SrLuFe2O5 (P4/mmm)

SrLuFe2O5 was built from BaYFe2O5 (P4/mmm) by replacing Ba by Sr, then replacing Y by Lu.

Our DFT code relaxed the cell in r2SCAN, with our DFT code's soft PAW datasets, plane waves to 500 eV, Gaussian smearing of 0.1 eV. That geometry also served for the hybrid HSE06 (our DFT code). A copy was also relaxed with PBEsol (our DFT code).

Computing times, on virtual CPUs of a shared AMD EPYC server
Method | k-points | One run
r2SCAN (our DFT code) | 8×8×4 | 86 s on 1 CPU
r2SCAN (VASP) | 8×8×4 | not given
PBEsol (our DFT code) | 8×8×4 | 38 s on 1 CPU
r2SCAN+rVV10 (our DFT code) | 8×8×4 | 42 s on 1 CPU
HSE06 (our DFT code) | 8×8×4 | 54 s on 8 CPUs
HISS (our DFT code) | 4×4×2 | 80 s on 1 CPU
PBEsol+DMFT (w2dynamics) | 10×10×6 | not given
One run is the wall time to compute the 9-atom cell from scratch, at fixed geometry with those k-points, plus any analysis of its bands, orbitals and charges, which differs between methods. DMFT's k-points and times are for primitive cells, which can have fewer atoms, and one run covers its bands and all the iterations of its loop.

A machine-learned potential finds that this structure, once disturbed, distorts and gains at least 45 meV per atom. r2SCAN tends to overstate a metal's moments. HSE06 tends to make a metal's bands too wide and its moments too large, so a GGA is often nearer to measurement. Bulk SrLuFe2O5 was computed with parallel spins. At its relaxed geometry under PBEsol, the lower of two antiparallel starts ends within 15 meV per magnetic atom, so the true order is left open. That test may not hold for r2SCAN, which finds much larger moments. The k-mesh alone can make changes of about 3% in the density of states, so its trend here is hardly resolved.

The crystal is tetragonal (P4/mmm). Its primitive cell in fractional coordinates:
a, b, c = 3.859, 3.859, 7.267 Å; α, β, γ = 90°, 90°, 90°
O 0.5 0.5 0
O 0 0.5 0.3095
O 0 0.5 0.6905
O 0.5 0 0.3095
O 0.5 0 0.6905
Fe 0.5 0.5 0.2758
Fe 0.5 0.5 0.7242
Lu 0 0 0.5
Sr 0 0 0

At 0 K, PBEsol finds no imaginary vibration at the zone centre, though the machine-learned potential PET-OMat-S finds it unstable, with imaginary vibration at the zone centre (down to 35i cm⁻¹).

Method | Formation energy (eV/atom) | Spin moment per atom (μB) | Volume per atom (Å³) | Bulk modulus (GPa)
r2SCAN | −2.480 | 0.94 | 12.02 | n/a
HSE06 | n/a | 1.00 | n/a | n/a
PBEsol | −2.244 | 0.72 | 11.24 | 136

It has no band gap in r2SCAN, and the states at the Fermi level are mainly Fe d. It has none in HSE06 either. Dynamical mean-field theory (PBEsol+DMFT in w2dynamics; U = 7.2 eV and J = 0.82 eV on Fe d; a static U of 8 eV on O p; no 4f states) describes the paramagnet at 600 K. Such results depend on U and J, and some true Mott insulators stay metals. The paramagnet is a bad metal, in which d electrons of Fe scatter too strongly to form quasiparticles, so it has no mass enhancement. It has unscreened d moments of up to 4.1 μB.